Hexagonal LiAlPF from first principles

This crystal was derived from LiAlPCl (P63mc; itself made from ZnS by substitution) by replacing Cl by F.

Method
We optimised the atoms and lattice with plane-wave PBEsol in Quantum ESPRESSO, keeping the symmetry. For comparison we relaxed it with the machine-learned potential PET-MAD-S 1.6.

Computing times, on virtual CPUs of a shared server
Method | k-points | One run
PBEsol (Quantum ESPRESSO) | 7×7×2 | 1.9 min on 1 CPU
PET-MAD-S 1.6 | n/a | under 1 s on 1 CPU
One run is the wall time to compute the 8-atom cell from scratch, at fixed geometry with those k-points, plus any analysis of its bands, orbitals and charges, which differs between methods.

The cell's proportions changed by 73% as it relaxed. A machine-learned potential finds that this structure, once disturbed, distorts and gains at least 347 meV per atom. The formation energy's elemental references include orthorhombic P.

Properties
Property | PBEsol | PET-MAD-S 1.6
Band gap (eV) | 1.64 | n/a
Formation energy (eV/atom) | −1.272 | −1.372
Volume per atom (Å³) | 13.30 | 13.37
Harmonic-mean electron mass (m_e) | 0.137 | n/a
Harmonic-mean hole mass (m_e) | 0.28 | n/a

In PBEsol the gap is direct; the valence edge is mainly P p; the conduction edge is mainly Al s and P s.

Stability
At 0 K, PET-MAD-S 1.6 finds it unstable, with imaginary vibration at the zone centre (down to 152i cm⁻¹).

Structure
The crystal is hexagonal (P63mc). Its primitive cell in fractional coordinates:
a, b, c = 4.155, 4.155, 7.117 Å; α, β, γ = 90°, 90°, 120°
Li 0 0 0.473
Li 0 0 0.973
Al 0.6667 0.3333 0.6635
Al 0.3333 0.6667 0.1635
P 0.6667 0.3333 0.0078
P 0.3333 0.6667 0.5078
F 0 0 0.7307
F 0 0 0.2307